Relaxed structures: Sr3LaRuZnO8

Biaxial strain was applied to Sr3LaRuZnO8 in the (100) plane. Positive strain is tensile. Indices refer to the conventional cell of the ordered crystal (Amm2). The atoms and the rest of the lattice relaxed, so that the only stress is the imposed one.

Sr3LaRuZnO8 (Amm2), spin-polarized, unstable to distortion according to a learned potential, relaxed in r2SCAN (VASP):
{"group": "Amm2", "cell": {"a": 5.568, "b": 5.548, "c": 12.592}, "sites": [["La", "2b", 0.5, 0, 0.7844], ["O", "2a", 0, 0, 0.4831], ["O", "2a", 0, 0, 0.8024], ["O", "2b", 0.5, 0, 0.3087], ["O", "2b", 0.5, 0, 0.9638], ["O", "8f", 0.2456, 0.2424, 0.6435], ["Ru", "2a", 0, 0, 0.6398], ["Sr", "2a", 0, 0, 0.0002], ["Sr", "2a", 0, 0, 0.2846], ["Sr", "2b", 0.5, 0, 0.4976], ["Zn", "2b", 0.5, 0, 0.1403]]}

Sr3LaRuZnO8 (Amm2), spin-polarized, unstable to distortion according to a learned potential, relaxed in PBEsol (Quantum ESPRESSO):
{"group": "Amm2", "cell": {"a": 5.541, "b": 5.519, "c": 12.458}, "sites": [["La", "2b", 0.5, 0, 0.7834], ["O", "2a", 0, 0, 0.4822], ["O", "2a", 0, 0, 0.8031], ["O", "2b", 0.5, 0, 0.3093], ["O", "2b", 0.5, 0, 0.9641], ["O", "8f", 0.2459, 0.2426, 0.6437], ["Ru", "2a", 0, 0, 0.6399], ["Sr", "2a", 0, 0, 0.0002], ["Sr", "2a", 0, 0, 0.2845], ["Sr", "2b", 0.5, 0, 0.4976], ["Zn", "2b", 0.5, 0, 0.1399]]}

Sr3LaRuZnO8 (Amm2), -1.6% biaxial strain in the (100) plane, spin-polarized, relaxed in r2SCAN (VASP):
{"group": "Amm2", "cell": {"a": 5.651, "b": 5.459, "c": 12.39}, "sites": [["La", "2b", 0.5, 0, 0.784], ["O", "2a", 0, 0, 0.4817], ["O", "2a", 0, 0, 0.8036], ["O", "2b", 0.5, 0, 0.3084], ["O", "2b", 0.5, 0, 0.9649], ["O", "8f", 0.2445, 0.2433, 0.6435], ["Ru", "2a", 0, 0, 0.6401], ["Sr", "2a", 0, 0, 0.0003], ["Sr", "2a", 0, 0, 0.2847], ["Sr", "2b", 0.5, 0, 0.4981], ["Zn", "2b", 0.5, 0, 0.1393]]}

Sr3LaRuZnO8 (Amm2), -1.6% biaxial strain in the (100) plane, spin-polarized, relaxed in PBEsol (Quantum ESPRESSO):
{"group": "Amm2", "cell": {"a": 5.627, "b": 5.431, "c": 12.26}, "sites": [["La", "2b", 0.5, 0, 0.783], ["O", "2a", 0, 0, 0.4809], ["O", "2a", 0, 0, 0.8044], ["O", "2b", 0.5, 0, 0.309], ["O", "2b", 0.5, 0, 0.9651], ["O", "8f", 0.2446, 0.2435, 0.6437], ["Ru", "2a", 0, 0, 0.6402], ["Sr", "2a", 0, 0, 0.0005], ["Sr", "2a", 0, 0, 0.2844], ["Sr", "2b", 0.5, 0, 0.4982], ["Zn", "2b", 0.5, 0, 0.1388]]}

Sr3LaRuZnO8 (Amm2), -0.8% biaxial strain in the (100) plane, spin-polarized, relaxed in r2SCAN (VASP):
{"group": "Amm2", "cell": {"a": 5.609, "b": 5.503, "c": 12.491}, "sites": [["La", "2b", 0.5, 0, 0.7842], ["O", "2a", 0, 0, 0.4824], ["O", "2a", 0, 0, 0.803], ["O", "2b", 0.5, 0, 0.3085], ["O", "2b", 0.5, 0, 0.9644], ["O", "8f", 0.245, 0.2428, 0.6435], ["Ru", "2a", 0, 0, 0.64], ["Sr", "2a", 0, 0, 0.0003], ["Sr", "2a", 0, 0, 0.2847], ["Sr", "2b", 0.5, 0, 0.4979], ["Zn", "2b", 0.5, 0, 0.1397]]}

Sr3LaRuZnO8 (Amm2), -0.8% biaxial strain in the (100) plane, spin-polarized, relaxed in PBEsol (Quantum ESPRESSO):
{"group": "Amm2", "cell": {"a": 5.583, "b": 5.475, "c": 12.359}, "sites": [["La", "2b", 0.5, 0, 0.7832], ["O", "2a", 0, 0, 0.4815], ["O", "2a", 0, 0, 0.8037], ["O", "2b", 0.5, 0, 0.3091], ["O", "2b", 0.5, 0, 0.9647], ["O", "8f", 0.2453, 0.243, 0.6437], ["Ru", "2a", 0, 0, 0.6401], ["Sr", "2a", 0, 0, 0.0003], ["Sr", "2a", 0, 0, 0.2845], ["Sr", "2b", 0.5, 0, 0.4979], ["Zn", "2b", 0.5, 0, 0.1392]]}

Sr3LaRuZnO8 (Amm2), +0.8% biaxial strain in the (100) plane, spin-polarized, relaxed in r2SCAN (VASP):
{"group": "Amm2", "cell": {"a": 5.529, "b": 5.592, "c": 12.692}, "sites": [["La", "2b", 0.5, 0, 0.2154], ["O", "2a", 0, 0, 0.1984], ["O", "2a", 0, 0, 0.5162], ["O", "2b", 0.5, 0, 0.0371], ["O", "2b", 0.5, 0, 0.6911], ["O", "8f", 0.2461, 0.242, 0.3566], ["Ru", "2a", 0, 0, 0.3604], ["Sr", "2a", 0, 0, 0.7155], ["Sr", "2a", 0, 0, 0.9998], ["Sr", "2b", 0.5, 0, 0.5025], ["Zn", "2b", 0.5, 0, 0.8582]]}

Sr3LaRuZnO8 (Amm2), +0.8% biaxial strain in the (100) plane, spin-polarized, relaxed in PBEsol (Quantum ESPRESSO):
{"group": "Amm2", "cell": {"a": 5.5, "b": 5.563, "c": 12.559}, "sites": [["La", "2b", 0.5, 0, 0.2164], ["O", "2a", 0, 0, 0.1976], ["O", "2a", 0, 0, 0.517], ["O", "2b", 0.5, 0, 0.0365], ["O", "2b", 0.5, 0, 0.6905], ["O", "8f", 0.2464, 0.2422, 0.3563], ["Ru", "2a", 0, 0, 0.3603], ["Sr", "2a", 0, 0, 0.7155], ["Sr", "2a", 0, 0, 0.9999], ["Sr", "2b", 0.5, 0, 0.5026], ["Zn", "2b", 0.5, 0, 0.8593]]}

Sr3LaRuZnO8 (Amm2), +1.6% biaxial strain in the (100) plane, spin-polarized, relaxed in r2SCAN (VASP):
{"group": "Amm2", "cell": {"a": 5.492, "b": 5.636, "c": 12.793}, "sites": [["La", "2b", 0.5, 0, 0.2153], ["O", "2a", 0, 0, 0.1992], ["O", "2a", 0, 0, 0.5155], ["O", "2b", 0.5, 0, 0.0384], ["O", "2b", 0.5, 0, 0.6909], ["O", "8f", 0.2466, 0.2417, 0.3567], ["Ru", "2a", 0, 0, 0.3606], ["Sr", "2a", 0, 0, 0.7156], ["Sr", "2a", 0, 0, 0.9998], ["Sr", "2b", 0.5, 0, 0.5027], ["Zn", "2b", 0.5, 0, 0.8562]]}

Sr3LaRuZnO8 (Amm2), +1.6% biaxial strain in the (100) plane, spin-polarized, relaxed in PBEsol (Quantum ESPRESSO):
{"group": "Amm2", "cell": {"a": 5.461, "b": 5.607, "c": 12.658}, "sites": [["La", "2b", 0.5, 0, 0.2163], ["O", "2a", 0, 0, 0.1983], ["O", "2a", 0, 0, 0.5163], ["O", "2b", 0.5, 0, 0.0374], ["O", "2b", 0.5, 0, 0.6904], ["O", "8f", 0.247, 0.2417, 0.3564], ["Ru", "2a", 0, 0, 0.3604], ["Sr", "2a", 0, 0, 0.7157], ["Sr", "2a", 0, 0, 0], ["Sr", "2b", 0.5, 0, 0.5028], ["Zn", "2b", 0.5, 0, 0.8581]]}

Sr3LaRuZnO8 (Amm2), +1.6% biaxial strain in the (100) plane, other dimensions held, spin-polarized, relaxed in r2SCAN (VASP):
{"group": "Amm2", "cell": {"a": 5.568, "b": 5.636, "c": 12.793}, "sites": [["La", "2b", 0.5, 0, 0.2156], ["O", "2a", 0, 0, 0.1993], ["O", "2a", 0, 0, 0.5152], ["O", "2b", 0.5, 0, 0.0386], ["O", "2b", 0.5, 0, 0.6914], ["O", "8f", 0.2457, 0.2413, 0.3566], ["Ru", "2a", 0, 0, 0.3603], ["Sr", "2a", 0, 0, 0.7159], ["Sr", "2a", 0, 0, 0.9996], ["Sr", "2b", 0.5, 0, 0.5025], ["Zn", "2b", 0.5, 0, 0.8563]]}

Sr3LaRuZnO8 (Amm2), +1.6% biaxial strain in the (100) plane, other dimensions held, spin-polarized, relaxed in PBEsol (Quantum ESPRESSO):
{"group": "Amm2", "cell": {"a": 5.54, "b": 5.607, "c": 12.658}, "sites": [["La", "2b", 0.5, 0, 0.2166], ["O", "2a", 0, 0, 0.1984], ["O", "2a", 0, 0, 0.516], ["O", "2b", 0.5, 0, 0.0376], ["O", "2b", 0.5, 0, 0.6908], ["O", "8f", 0.246, 0.2414, 0.3563], ["Ru", "2a", 0, 0, 0.3601], ["Sr", "2a", 0, 0, 0.7159], ["Sr", "2a", 0, 0, 0.9997], ["Sr", "2b", 0.5, 0, 0.5026], ["Zn", "2b", 0.5, 0, 0.858]]}
